Relaxed structures: TiNbGaC

The amount of Si in TiNbGaC was varied, by putting it in place of one C atom in cells of 32 and 16 atoms. In each cell the atoms and the lattice relaxed.

TiNbGaC (P-6m2), relaxed in LDA (GPAW):
{"group": "P-6m2", "cell": {"a": 3.042, "c": 13.322}, "sites": [["C", "2i", "2/3", "1/3", 0.2568], ["Ga", "1a", 0, 0, 0], ["Ga", "1d", "1/3", "2/3", 0.5], ["Nb", "2h", "1/3", "2/3", 0.1627], ["Ti", "2g", 0, 0, 0.3405]]}

TiNbGaC (P-6m2), relaxed in r2SCAN+D3(BJ)-ATM (our DFT code):
{"group": "P-6m2", "cell": {"a": 3.075, "c": 13.499}, "sites": [["C", "2i", "2/3", "1/3", 0.2576], ["Ga", "1a", 0, 0, 0], ["Ga", "1d", "1/3", "2/3", 0.5], ["Nb", "2h", "1/3", "2/3", 0.1624], ["Ti", "2g", 0, 0, 0.3406]]}

Si substituting for C in TiNbGaC (P-6m2), 12.5% Si, relaxed in r2SCAN (our DFT code):
{"group": "P3m1", "cell": {"a": 6.265, "c": 13.55}, "sites": [["C", "1a", 0, 0, 0.7429], ["C", "3d", 0.0002, 0.5001, 0.7434], ["C", "3d", 0.5001, 0.0001, 0.2551], ["Ga", "1b", "1/3", "2/3", 0.5085], ["Ga", "1c", "2/3", "1/3", 0.9942], ["Ga", "3d", 0.1694, 0.3389, 0.9981], ["Ga", "3d", 0.3462, 0.1731, 0.5012], ["Nb", "1b", "1/3", "2/3", 0.1622], ["Nb", "1b", "1/3", "2/3", 0.8353], ["Nb", "3d", 0.3323, 0.1661, 0.8368], ["Nb", "3d", 0.35, 0.175, 0.1563], ["Si", "1a", 0, 0, 0.2611], ["Ti", "1c", "2/3", "1/3", 0.3369], ["Ti", "1c", "2/3", "1/3", 0.6633], ["Ti", "3d", 0.1661, 0.3322, 0.6607], ["Ti", "3d", 0.182, 0.3639, 0.3469]]}

Si substituting for C in TiNbGaC (P-6m2), 12.5% Si, relaxed in PBEsol (our DFT code):
{"group": "P3m1", "cell": {"a": 6.221, "c": 13.477}, "sites": [["C", "1a", 0, 0, 0.7433], ["C", "3d", 0.0002, 0.5001, 0.7436], ["C", "3d", 0.5002, 0.0003, 0.2546], ["Ga", "1b", "1/3", "2/3", 0.5089], ["Ga", "1c", "2/3", "1/3", 0.9942], ["Ga", "3d", 0.1686, 0.3372, 0.9981], ["Ga", "3d", 0.3429, 0.1714, 0.501], ["Nb", "1b", "1/3", "2/3", 0.1623], ["Nb", "1b", "1/3", "2/3", 0.8353], ["Nb", "3d", 0.3325, 0.1663, 0.8363], ["Nb", "3d", 0.35, 0.175, 0.1565], ["Si", "1a", 0, 0, 0.2621], ["Ti", "1c", "2/3", "1/3", 0.3368], ["Ti", "1c", "2/3", "1/3", 0.663], ["Ti", "3d", 0.1661, 0.3321, 0.6611], ["Ti", "3d", 0.1828, 0.3656, 0.3468]]}

Si substituting for C in TiNbGaC (P-6m2), 12.5% Si, relaxed in r2SCAN+D3(BJ)-ATM (our DFT code):
{"group": "P3m1", "cell": {"a": 6.247, "c": 13.507}, "sites": [["C", "1a", 0, 0, 0.7427], ["C", "3d", 0.0002, 0.5001, 0.7432], ["C", "3d", 0.5, 0.0001, 0.2553], ["Ga", "1b", "1/3", "2/3", 0.5085], ["Ga", "1c", "2/3", "1/3", 0.9942], ["Ga", "3d", 0.1693, 0.3387, 0.9982], ["Ga", "3d", 0.3459, 0.1729, 0.5011], ["Nb", "1b", "1/3", "2/3", 0.1622], ["Nb", "1b", "1/3", "2/3", 0.8355], ["Nb", "3d", 0.3323, 0.1661, 0.8369], ["Nb", "3d", 0.3498, 0.1749, 0.1561], ["Si", "1a", 0, 0, 0.2612], ["Ti", "1c", "2/3", "1/3", 0.3373], ["Ti", "1c", "2/3", "1/3", 0.6629], ["Ti", "3d", 0.1661, 0.3322, 0.6603], ["Ti", "3d", 0.1818, 0.3637, 0.3474]]}

Si substituting for C in TiNbGaC (P-6m2), 12.5% Si, relaxed in HSE06 (our DFT code):
{"group": "P3m1", "cell": {"a": 6.221, "c": 13.6}, "sites": [["C", "1a", 0, 0, 0.7427], ["C", "3d", 0.0002, 0.5001, 0.743], ["C", "3d", 0.5001, 0.0002, 0.2554], ["Ga", "1b", "1/3", "2/3", 0.5086], ["Ga", "1c", "2/3", "1/3", 0.9944], ["Ga", "3d", 0.1688, 0.3376, 0.9982], ["Ga", "3d", 0.343, 0.1715, 0.501], ["Nb", "1b", "1/3", "2/3", 0.1626], ["Nb", "1b", "1/3", "2/3", 0.8351], ["Nb", "3d", 0.3325, 0.1663, 0.8362], ["Nb", "3d", 0.3504, 0.1752, 0.1571], ["Si", "1a", 0, 0, 0.261], ["Ti", "1c", "2/3", "1/3", 0.3365], ["Ti", "1c", "2/3", "1/3", 0.6635], ["Ti", "3d", 0.1661, 0.3322, 0.6616], ["Ti", "3d", 0.1822, 0.3644, 0.3459]]}

Si substituting for C in TiNbGaC (P-6m2), 25% Si, relaxed in r2SCAN (our DFT code):
16
Lattice="3.0561 0 0 -1.528 2.6466 0 0 0 28.8957" pbc="T T T"
Nb 0 1.764 1.586
Si 1.528 0.882 3.665
Ti 0 0 5.728
Ga 0 1.764 7.832
Ti 0 0 10.016
C 1.528 0.882 11.138
Nb 0 1.764 12.433
Ga 0 0 14.651
Nb 0 1.764 16.867
C 1.528 0.882 18.162
Ti 0 0 19.286
Ga 0 1.764 21.466
Ti 0 0 23.647
C 1.528 0.882 24.771
Nb 0 1.764 26.067
Ga 0 0 28.298

Si substituting for C in TiNbGaC (P-6m2), 25% Si, relaxed in PBEsol (our DFT code):
16
Lattice="3.0356 0 0 -1.5178 2.6289 0 0 0 28.7185" pbc="T T T"
Nb 0 1.753 1.582
Si 1.518 0.876 3.643
Ti 0 0 5.684
Ga 0 1.753 7.779
Ti 0 0 9.95
C 1.518 0.876 11.07
Nb 0 1.753 12.349
Ga 0 0 14.558
Nb 0 1.753 16.765
C 1.518 0.876 18.045
Ti 0 0 19.166
Ga 0 1.753 21.336
Ti 0 0 23.508
C 1.518 0.876 24.63
Nb 0 1.753 25.91
Ga 0 0 28.131

Si substituting for C in TiNbGaC (P-6m2), 25% Si, relaxed in LDA (GPAW):
16
Lattice="3.015 0 0 -1.5075 2.6111 0 0 0 28.4048" pbc="T T T"
Nb 0 1.741 1.565
Si 1.508 0.87 3.607
Ti 0 0 5.624
Ga 0 1.741 7.689
Ti 0 0 9.83
C 1.508 0.87 10.949
Nb 0 1.741 12.212
Ga 0 0 14.397
Nb 0 1.741 16.58
C 1.508 0.87 17.844
Ti 0 0 18.964
Ga 0 1.741 21.105
Ti 0 0 23.247
C 1.508 0.87 24.368
Nb 0 1.741 25.631
Ga 0 0 27.827

Si substituting for C in TiNbGaC (P-6m2), 25% Si, relaxed in r2SCAN+D3(BJ)-ATM (our DFT code):
16
Lattice="3.0466 0 0 -1.5233 2.6385 0 0 0 28.8074" pbc="T T T"
Nb 0 1.759 1.583
Si 1.523 0.879 3.657
Ti 0 0 5.711
Ga 0 1.759 7.806
Ti 0 0 9.978
C 1.523 0.879 11.1
Nb 0 1.759 12.395
Ga 0 0 14.605
Nb 0 1.759 16.814
C 1.523 0.879 18.109
Ti 0 0 19.232
Ga 0 1.759 21.401
Ti 0 0 23.571
C 1.523 0.879 24.695
Nb 0 1.759 25.992
Ga 0 0 28.214

Si substituting for C in TiNbGaC (P-6m2), 25% Si, relaxed in HSE06 (our DFT code):
16
Lattice="3.0336 0 0 -1.5168 2.6272 0 0 0 29.0586" pbc="T T T"
Nb 0 1.751 1.577
Si 1.517 0.876 3.675
Ti 0 0 5.766
Ga 0 1.751 7.89
Ti 0 0 10.109
C 1.517 0.876 11.219
Nb 0 1.751 12.512
Ga 0 0 14.743
Nb 0 1.751 16.974
C 1.517 0.876 18.266
Ti 0 0 19.377
Ga 0 1.751 21.579
Ti 0 0 23.784
C 1.517 0.876 24.896
Nb 0 1.751 26.19
Ga 0 0 28.44
